Relaxed structures: HfZr4TiN6

The amount of Se in HfZr4TiN6 was varied, by putting it in place of one N atom (site 4 of 6) in cells of 36, 24 and 12 atoms. In each cell the atoms and the lattice relaxed.

HfZr4TiN6 (Cm), relaxed in optB88-vdW (SIESTA):
{"group": "Cm", "cell": {"a": 12.214, "b": 3.155, "c": 7.723, "beta": 108.55}, "sites": [["Hf", "2a", 0.1921, 0, 0.1339], ["N", "2a", 0.001, 0, 0.9938], ["N", "2a", 0.0015, 0.5, 0.5069], ["N", "2a", 0.1623, 0, 0.8332], ["N", "2a", 0.1665, 0.5, 0.3296], ["N", "2a", 0.3312, 0.5, 0.1651], ["N", "2a", 0.3375, 0, 0.6715], ["Ti", "2a", 0.028, 0.5, 0.8065], ["Zr", "2a", 0.1385, 0, 0.5301], ["Zr", "2a", 0.306, 0.5, 0.8606], ["Zr", "2a", 0.3631, 0.5, 0.4763], ["Zr", "2a", 0.4722, 0, 0.1924]]}

Se substituting for N (site 4 of 6) in HfZr4TiN6 (Cm), 5.56% Se, relaxed in r2SCAN (our DFT code):
36
Lattice="2.4551 0 -7.3747 6.1723 -4.7666 -0.0157 -6.1723 -4.7666 0.0157" pbc="T T T"
N 2.452 -6.322 -7.293
N 8.56 -4.767 -7.312
N 2.452 -3.211 -7.293
Zr 4.499 -6.355 -6.346
Zr 4.499 -3.178 -6.346
Zr -1.688 -4.767 -6.191
N 0.046 -6.374 -6.127
N 6.189 -4.767 -6.147
N 0.046 -3.16 -6.127
Ti 1.603 -7.973 -5.953
Ti 1.674 -4.767 -5.955
Ti 1.603 -1.56 -5.953
N 3.658 -7.897 -4.962
N 3.658 -1.636 -4.962
N 3.659 -4.767 -4.949
Zr -0.388 -6.341 -3.904
Zr 5.754 -4.767 -3.911
Zr -0.388 -3.192 -3.904
N 1.215 -7.935 -3.759
N 1.215 -1.598 -3.759
Zr -3.299 -4.767 -3.693
N 1.246 -4.767 -3.748
Zr 2.869 -6.356 -3.521
Zr 2.869 -3.177 -3.521
N 4.903 -6.336 -2.472
N 4.903 -3.197 -2.472
N -1.195 -4.767 -2.442
Zr 0.689 -7.828 -1.419
Zr 0.823 -4.767 -1.447
Zr 0.689 -1.705 -1.419
N 2.488 -6.333 -1.218
Se -3.687 -4.767 -1.249
N 2.488 -3.2 -1.218
Hf 4.118 -4.767 -0.972
Hf -1.917 -6.47 -0.944
Hf -1.917 -3.063 -0.944

Se substituting for N (site 4 of 6) in HfZr4TiN6 (Cm), 5.56% Se, relaxed in PBE (our DFT code):
36
Lattice="2.4579 0 -7.3951 6.1862 -4.7807 -0.0134 -6.1862 -4.7807 0.0134" pbc="T T T"
N 2.456 -6.341 -7.312
N 8.58 -4.781 -7.331
N 2.456 -3.22 -7.312
Zr 4.509 -6.372 -6.363
Zr 4.509 -3.189 -6.363
Zr -1.695 -4.781 -6.21
N 6.202 -4.781 -6.16
N 0.043 -6.392 -6.143
N 0.043 -3.17 -6.143
Ti 1.607 -7.993 -5.965
Ti 1.673 -4.781 -5.968
Ti 1.607 -1.568 -5.965
N 3.667 -7.922 -4.975
N 3.668 -4.781 -4.961
N 3.667 -1.64 -4.975
Zr -0.389 -6.362 -3.917
Zr 5.768 -4.781 -3.922
Zr -0.389 -3.2 -3.917
N 1.217 -7.959 -3.768
N 1.246 -4.781 -3.756
N 1.217 -1.602 -3.768
Zr -3.306 -4.781 -3.705
Zr 2.873 -6.375 -3.53
Zr 2.873 -3.186 -3.53
N 4.915 -6.355 -2.481
N -1.199 -4.781 -2.453
N 4.915 -3.207 -2.481
Zr 0.688 -7.85 -1.421
Zr 0.827 -4.781 -1.448
Zr 0.688 -1.711 -1.421
Se -3.701 -4.781 -1.257
N 2.488 -6.354 -1.222
N 2.488 -3.207 -1.222
Hf -1.924 -6.488 -0.951
Hf 4.125 -4.781 -0.976
Hf -1.924 -3.073 -0.951

Se substituting for N (site 4 of 6) in HfZr4TiN6 (Cm), 8.33% Se, relaxed in r2SCAN (our DFT code):
24
Lattice="6.2172 -1.5979 -0.0283 -0.0043 -6.408 -0.0079 2.4882 3.1966 -7.4106" pbc="T T T"
N 2.478 -3.211 -7.329
N 2.452 0.005 -7.301
Zr 4.572 -3.207 -6.421
N 6.261 -4.798 -6.186
N 6.26 -1.609 -6.185
Zr 4.465 -0.003 -6.22
Ti 7.857 -3.184 -6.006
Ti 7.856 -0.017 -6.005
N 3.694 -1.604 -4.99
N 3.696 1.595 -4.983
Zr 5.842 -4.804 -3.956
Zr 5.821 -1.613 -3.956
N 7.465 -3.198 -3.813
N 7.457 -0.012 -3.805
Zr 2.942 -3.21 -3.746
Zr 2.878 -0.006 -3.511
N 4.978 -3.218 -2.534
N 4.952 0.004 -2.496
Zr 0.722 -4.934 -1.471
Zr 0.658 -1.503 -1.446
Se 2.507 -3.197 -1.267
N 2.503 -6.411 -1.237
Hf 4.314 -4.908 -0.968
Hf 4.271 -1.471 -0.941

Se substituting for N (site 4 of 6) in HfZr4TiN6 (Cm), 8.33% Se, relaxed in PBE (our DFT code):
24
Lattice="6.2332 -1.601 -0.0241 -0.006 -6.4271 -0.0065 2.4909 3.2084 -7.4271" pbc="T T T"
N 2.479 -3.217 -7.34
N 2.459 0.003 -7.321
Zr 4.584 -3.217 -6.434
N 6.273 -4.811 -6.195
N 6.272 -1.611 -6.194
Zr 4.472 0.001 -6.232
Ti 7.881 -3.19 -6.007
Ti 7.867 -0.013 -6.01
N 3.702 -1.606 -4.999
N 3.706 1.601 -4.993
Zr 5.857 -4.815 -3.96
Zr 5.834 -1.616 -3.966
Zr 2.947 -3.217 -3.754
N 7.48 -3.204 -3.814
N 7.474 -0.01 -3.807
Zr 2.88 -0.003 -3.515
N 4.986 -3.221 -2.534
N 4.967 0.005 -2.505
Zr 0.719 -4.947 -1.468
Zr 0.658 -1.506 -1.443
Se 2.507 -3.206 -1.271
N 2.503 -6.429 -1.239
Hf 4.322 -4.919 -0.97
Hf 4.28 -1.479 -0.948

Se substituting for N (site 4 of 6) in HfZr4TiN6 (Cm), 16.7% Se, relaxed in r2SCAN (our DFT code):
12
Lattice="0 -3.2102 0 6.4491 1.6051 0.0012 -2.5427 0 7.5234" pbc="T T T"
N -0.019 0 0.143
Zr 2.125 0 1.213
N 3.932 -1.605 1.283
Ti 5.537 0 1.45
N 1.285 -1.605 2.473
Zr 3.522 -1.605 3.545
Zr 0.455 0 3.729
N 5.172 0 3.655
N 2.601 0 4.975
Zr -1.965 -1.605 6.068
Se 0.042 0 6.237
Hf 2.023 -1.605 6.617

Se substituting for N (site 4 of 6) in HfZr4TiN6 (Cm), 16.7% Se, relaxed in PBE (our DFT code):
12
Lattice="0 -3.2165 0 6.4785 1.6082 0.0101 -2.5439 0 7.5343" pbc="T T T"
N -0.02 0 0.144
Zr 2.149 0 1.219
N 3.952 -1.608 1.292
Ti 5.566 0 1.463
N 1.3 -1.608 2.477
Zr 3.548 -1.608 3.557
Zr 0.458 0 3.729
N 5.2 0 3.665
N 2.622 0 4.994
Zr -1.972 -1.608 6.101
Se 0.042 0 6.24
Hf 2.034 -1.608 6.619

Se substituting for N (site 4 of 6) in HfZr4TiN6 (Cm), 16.7% Se, relaxed in optB88-vdW (SIESTA):
12
Lattice="0 -3.2233 0 6.5054 1.6117 -0.0163 -2.5854 0 7.5589" pbc="T T T"
N -0.012 0 0.145
Zr 2.145 0 1.22
N 3.965 -1.612 1.269
Ti 5.588 0 1.443
N 1.29 -1.612 2.477
Zr 3.543 -1.612 3.549
Zr 0.446 0 3.732
N 5.204 0 3.662
N 2.6 0 4.988
Zr -2.01 -1.612 6.109
Se 0.022 0 6.257
Hf 2.032 -1.612 6.626
